Ba3ScTi2O9 (P-3m1)

This crystal was modelled from Ba3ScFe2O9 (P-3m1) by replacing Fe by Mn, then replacing Mn by Ti.

We optimised the atoms and lattice with plane-wave r2SCAN in VASP, keeping the symmetry. For comparison we relaxed it with PBEsol (VASP) and the machine-learned potential MACE-MPA-0.

Computing times, on virtual CPUs of a shared Intel Xeon server
Method | k-points | One run
r2SCAN (VASP) | 6×6×4 | not given
r2SCAN (GPAW) | 6×6×4 | 6.2 min on 8 CPUs
PBEsol (VASP) | 6×6×4 | not given
TM (VASP) | 6×6×4 | not given
MACE-MPA-0 | n/a | under 1 s on 1 CPU
One run is the wall time to compute the 15-atom cell from scratch, at fixed geometry with those k-points, plus any analysis of its bands, orbitals and charges, which differs between methods.

The density of states is a broadened average over interpolated bands, and can be 20% or more from the value at the Fermi level itself.

The crystal is trigonal (P-3m1). Its primitive cell in fractional coordinates:
a, b, c = 5.743, 5.743, 7.038 Å; α, β, γ = 90°, 90°, 120°
O 0.5 0 0
O 0 0.5 0
O 0.5 0.5 0
O 0.1727 0.8273 0.6753
O 0.8273 0.1727 0.3247
O 0.1727 0.3455 0.6753
O 0.8273 0.6545 0.3247
O 0.6545 0.8273 0.6753
O 0.3455 0.1727 0.3247
Sc 0 0 0.5
Ti 0.3333 0.6667 0.8303
Ti 0.6667 0.3333 0.1697
Ba 0 0 0
Ba 0.3333 0.6667 0.3301
Ba 0.6667 0.3333 0.6699

Formation energy (eV/atom): r2SCAN gives −3.356, PBEsol gives −3.170
Volume per atom (Å³): r2SCAN gives 13.40, PBEsol gives 13.12, MACE-MPA-0 gives 13.69
Bulk modulus (GPa): MACE-MPA-0 gives 138
Density of states within 0.4 eV of E_F (states/eV per atom): r2SCAN gives 0.56, PBEsol gives 0.56

It has no band gap in r2SCAN, and the states at the Fermi level are mainly O p.

At 0 K, MACE-MPA-0 finds a vibration that is very soft or unstable.